Relaxed structures: Y3Sc2InN6

In Y3Sc2InN6, every Sc atom was replaced by Al or Ga. Each began in the structure of Y3Sc2InN6, and the atoms and the lattice relaxed within its symmetry.

Y3Sc2InN6 (C2/m), relaxed in r2SCAN+D3(BJ)-ATM (our DFT code):
{"group": "C2/m", "cell": {"a": 10.546, "b": 4.75, "c": 6.666, "beta": 108.4}, "sites": [["In", "2d", 0, 0.5, 0.5], ["N", "2a", 0, 0, 0], ["N", "2c", 0, 0, 0.5], ["N", "4i", 0.1715, 0.5, 0.3445], ["N", "4i", 0.1727, 0.5, 0.8287], ["Sc", "4i", 0.1712, 0, 0.3397], ["Y", "2b", 0, 0.5, 0], ["Y", "4i", 0.1644, 0, 0.8263]]}

Y3Sc2InN6 (C2/m), relaxed in TM (VASP):
{"group": "C2/m", "cell": {"a": 10.578, "b": 4.758, "c": 6.677, "beta": 108.38}, "sites": [["In", "2d", 0, 0.5, 0.5], ["N", "2a", 0, 0, 0], ["N", "2c", 0, 0, 0.5], ["N", "4i", 0.1717, 0.5, 0.3435], ["N", "4i", 0.1728, 0.5, 0.8302], ["Sc", "4i", 0.1704, 0, 0.339], ["Y", "2b", 0, 0.5, 0], ["Y", "4i", 0.1646, 0, 0.8265]]}

Y3Sc2InN6 (C2/m), relaxed in r2SCAN0 (our DFT code):
{"group": "C2/m", "cell": {"a": 10.521, "b": 4.744, "c": 6.656, "beta": 108.41}, "sites": [["In", "2d", 0, 0.5, 0.5], ["N", "2a", 0, 0, 0], ["N", "2c", 0, 0, 0.5], ["N", "4i", 0.1711, 0.5, 0.345], ["N", "4i", 0.1721, 0.5, 0.8274], ["Sc", "4i", 0.1712, 0, 0.3401], ["Y", "2b", 0, 0.5, 0], ["Y", "4i", 0.1643, 0, 0.8263]]}

Y3Al2InN6 (C2/m), unstable to distortion according to a learned potential, relaxed in PBEsol (our DFT code):
{"group": "C2/m", "cell": {"a": 10.256, "b": 4.699, "c": 6.469, "beta": 107.53}, "sites": [["Al", "4i", 0.1824, 0, 0.3441], ["In", "2d", 0, 0.5, 0.5], ["N", "2a", 0, 0, 0], ["N", "2c", 0, 0, 0.5], ["N", "4i", 0.1745, 0.5, 0.3597], ["N", "4i", 0.1787, 0.5, 0.8248], ["Y", "2b", 0, 0.5, 0], ["Y", "4i", 0.1631, 0, 0.8201]]}

Y3Al2InN6 (C2/m), unstable to distortion according to a learned potential, relaxed in r2SCAN+D3(BJ)-ATM (our DFT code):
{"group": "C2/m", "cell": {"a": 10.272, "b": 4.707, "c": 6.498, "beta": 107.59}, "sites": [["Al", "4i", 0.185, 0, 0.3469], ["In", "2d", 0, 0.5, 0.5], ["N", "2a", 0, 0, 0], ["N", "2c", 0, 0, 0.5], ["N", "4i", 0.1747, 0.5, 0.3605], ["N", "4i", 0.1789, 0.5, 0.822], ["Y", "2b", 0, 0.5, 0], ["Y", "4i", 0.1624, 0, 0.8202]]}

Y3Al2InN6 (C2/m), unstable to distortion according to a learned potential, relaxed in TM (VASP):
{"group": "C2/m", "cell": {"a": 10.299, "b": 4.715, "c": 6.499, "beta": 107.57}, "sites": [["Al", "4i", 0.1836, 0, 0.3454], ["In", "2d", 0, 0.5, 0.5], ["N", "2a", 0, 0, 0], ["N", "2c", 0, 0, 0.5], ["N", "4i", 0.1749, 0.5, 0.3605], ["N", "4i", 0.1792, 0.5, 0.8237], ["Y", "2b", 0, 0.5, 0], ["Y", "4i", 0.1628, 0, 0.82]]}

Y3Al2InN6 (C2/m), unstable to distortion according to a learned potential, relaxed in r2SCAN0 (our DFT code):
{"group": "C2/m", "cell": {"a": 10.238, "b": 4.694, "c": 6.486, "beta": 107.63}, "sites": [["Al", "4i", 0.1856, 0, 0.3481], ["In", "2d", 0, 0.5, 0.5], ["N", "2a", 0, 0, 0], ["N", "2c", 0, 0, 0.5], ["N", "4i", 0.1744, 0.5, 0.3604], ["N", "4i", 0.1784, 0.5, 0.8205], ["Y", "2b", 0, 0.5, 0], ["Y", "4i", 0.1622, 0, 0.8201]]}

Y3Al2InN6 (C2/m), unstable to distortion according to a learned potential, relaxed in HSE06 (our DFT code):
{"group": "C2/m", "cell": {"a": 10.261, "b": 4.703, "c": 6.492, "beta": 107.59}, "sites": [["Al", "4i", 0.1851, 0, 0.3471], ["In", "2d", 0, 0.5, 0.5], ["N", "2a", 0, 0, 0], ["N", "2c", 0, 0, 0.5], ["N", "4i", 0.1745, 0.5, 0.3601], ["N", "4i", 0.1784, 0.5, 0.822], ["Y", "2b", 0, 0.5, 0], ["Y", "4i", 0.1622, 0, 0.8199]]}

Y3Ga2InN6 (C2/m), unstable to distortion according to a learned potential, relaxed in PBEsol (our DFT code):
{"group": "C2/m", "cell": {"a": 10.364, "b": 4.742, "c": 6.485, "beta": 107.47}, "sites": [["Ga", "4i", 0.1803, 0, 0.3383], ["In", "2d", 0, 0.5, 0.5], ["N", "2a", 0, 0, 0], ["N", "2c", 0, 0, 0.5], ["N", "4i", 0.1716, 0.5, 0.3575], ["N", "4i", 0.1734, 0.5, 0.8306], ["Y", "2b", 0, 0.5, 0], ["Y", "4i", 0.1632, 0, 0.8179]]}

Y3Ga2InN6 (C2/m), unstable to distortion according to a learned potential, relaxed in r2SCAN+D3(BJ)-ATM (our DFT code):
{"group": "C2/m", "cell": {"a": 10.375, "b": 4.755, "c": 6.513, "beta": 107.56}, "sites": [["Ga", "4i", 0.182, 0, 0.3407], ["In", "2d", 0, 0.5, 0.5], ["N", "2a", 0, 0, 0], ["N", "2c", 0, 0, 0.5], ["N", "4i", 0.1717, 0.5, 0.3579], ["N", "4i", 0.1735, 0.5, 0.8277], ["Y", "2b", 0, 0.5, 0], ["Y", "4i", 0.1627, 0, 0.8181]]}

Y3Ga2InN6 (C2/m), unstable to distortion according to a learned potential, relaxed in TM (VASP):
{"group": "C2/m", "cell": {"a": 10.419, "b": 4.757, "c": 6.52, "beta": 107.52}, "sites": [["Ga", "4i", 0.181, 0, 0.3401], ["In", "2d", 0, 0.5, 0.5], ["N", "2a", 0, 0, 0], ["N", "2c", 0, 0, 0.5], ["N", "4i", 0.1716, 0.5, 0.3572], ["N", "4i", 0.1733, 0.5, 0.8297], ["Y", "2b", 0, 0.5, 0], ["Y", "4i", 0.1631, 0, 0.8182]]}

Y3Ga2InN6 (C2/m), unstable to distortion according to a learned potential, relaxed in r2SCAN0 (our DFT code):
{"group": "C2/m", "cell": {"a": 10.324, "b": 4.739, "c": 6.498, "beta": 107.59}, "sites": [["Ga", "4i", 0.1826, 0, 0.3427], ["In", "2d", 0, 0.5, 0.5], ["N", "2a", 0, 0, 0], ["N", "2c", 0, 0, 0.5], ["N", "4i", 0.1717, 0.5, 0.358], ["N", "4i", 0.1738, 0.5, 0.8254], ["Y", "2b", 0, 0.5, 0], ["Y", "4i", 0.1625, 0, 0.8183]]}

Y3Ga2InN6 (C2/m), unstable to distortion according to a learned potential, relaxed in HSE06 (our DFT code):
{"group": "C2/m", "cell": {"a": 10.358, "b": 4.752, "c": 6.509, "beta": 107.56}, "sites": [["Ga", "4i", 0.1821, 0, 0.3415], ["In", "2d", 0, 0.5, 0.5], ["N", "2a", 0, 0, 0], ["N", "2c", 0, 0, 0.5], ["N", "4i", 0.1717, 0.5, 0.3575], ["N", "4i", 0.1734, 0.5, 0.8271], ["Y", "2b", 0, 0.5, 0], ["Y", "4i", 0.1625, 0, 0.8182]]}

Y3Al2InN6 (C2/m), held on the lattice of Y3Sc2InN6, relaxed in r2SCAN (our DFT code):
{"group": "C2/m", "cell": {"a": 10.572, "b": 4.762, "c": 6.683, "beta": 108.41}, "sites": [["Al", "4i", 0.1933, 0, 0.3493], ["In", "2d", 0, 0.5, 0.5], ["N", "2a", 0, 0, 0], ["N", "2c", 0, 0, 0.5], ["N", "4i", 0.1764, 0.5, 0.3605], ["N", "4i", 0.1775, 0.5, 0.8201], ["Y", "2b", 0, 0.5, 0], ["Y", "4i", 0.1591, 0, 0.8179]]}

Y3Al2InN6 (C2/m), held on the lattice of Y3Sc2InN6, relaxed in PBEsol (our DFT code):
{"group": "C2/m", "cell": {"a": 10.51, "b": 4.729, "c": 6.636, "beta": 108.41}, "sites": [["Al", "4i", 0.1891, 0, 0.3463], ["In", "2d", 0, 0.5, 0.5], ["N", "2a", 0, 0, 0], ["N", "2c", 0, 0, 0.5], ["N", "4i", 0.176, 0.5, 0.3595], ["N", "4i", 0.1776, 0.5, 0.8236], ["Y", "2b", 0, 0.5, 0], ["Y", "4i", 0.1605, 0, 0.8186]]}

Y3Al2InN6 (C2/m), held on the lattice of Y3Sc2InN6, relaxed in r2SCAN+D3(BJ)-ATM (our DFT code):
{"group": "C2/m", "cell": {"a": 10.546, "b": 4.75, "c": 6.666, "beta": 108.4}, "sites": [["Al", "4i", 0.1925, 0, 0.349], ["In", "2d", 0, 0.5, 0.5], ["N", "2a", 0, 0, 0], ["N", "2c", 0, 0, 0.5], ["N", "4i", 0.1762, 0.5, 0.3604], ["N", "4i", 0.1777, 0.5, 0.8204], ["Y", "2b", 0, 0.5, 0], ["Y", "4i", 0.1595, 0, 0.8182]]}

Y3Al2InN6 (C2/m), held on the lattice of Y3Sc2InN6, relaxed in TM (VASP):
{"group": "C2/m", "cell": {"a": 10.578, "b": 4.758, "c": 6.677, "beta": 108.38}, "sites": [["Al", "4i", 0.1911, 0, 0.3479], ["In", "2d", 0, 0.5, 0.5], ["N", "2a", 0, 0, 0], ["N", "2c", 0, 0, 0.5], ["N", "4i", 0.1764, 0.5, 0.3603], ["N", "4i", 0.178, 0.5, 0.8223], ["Y", "2b", 0, 0.5, 0], ["Y", "4i", 0.16, 0, 0.8182]]}

Y3Al2InN6 (C2/m), held on the lattice of Y3Sc2InN6, relaxed in r2SCAN0 (our DFT code):
{"group": "C2/m", "cell": {"a": 10.522, "b": 4.744, "c": 6.656, "beta": 108.41}, "sites": [["Al", "4i", 0.1934, 0, 0.3504], ["In", "2d", 0, 0.5, 0.5], ["N", "2a", 0, 0, 0], ["N", "2c", 0, 0, 0.5], ["N", "4i", 0.1759, 0.5, 0.3604], ["N", "4i", 0.177, 0.5, 0.8185], ["Y", "2b", 0, 0.5, 0], ["Y", "4i", 0.1591, 0, 0.8179]]}

Y3Al2InN6 (C2/m), held on the lattice of Y3Sc2InN6, relaxed in HSE06 (our DFT code):
{"group": "C2/m", "cell": {"a": 10.538, "b": 4.749, "c": 6.662, "beta": 108.42}, "sites": [["Al", "4i", 0.1926, 0, 0.3494], ["In", "2d", 0, 0.5, 0.5], ["N", "2a", 0, 0, 0], ["N", "2c", 0, 0, 0.5], ["N", "4i", 0.1761, 0.5, 0.36], ["N", "4i", 0.177, 0.5, 0.82], ["Y", "2b", 0, 0.5, 0], ["Y", "4i", 0.1592, 0, 0.8178]]}
